Relaxed structures: GaNbO4

In GaNbO4, every Ga atom was replaced by Al, Y or In. Each began in the structure of GaNbO4, and the atoms and the lattice relaxed within its symmetry.

AlNbO4 (P-4m2), held on the lattice of GaNbO4, relaxed in PBEsol:
{"group": "P-4m2", "cell": {"a": 3.407, "c": 5.251}, "sites": [["Al", "1a", 0, 0, 0], ["Nb", "1c", 0.5, 0.5, 0.5], ["O", "2g", 0, 0.5, 0.1668], ["O", "2g", 0, 0.5, 0.6625]]}
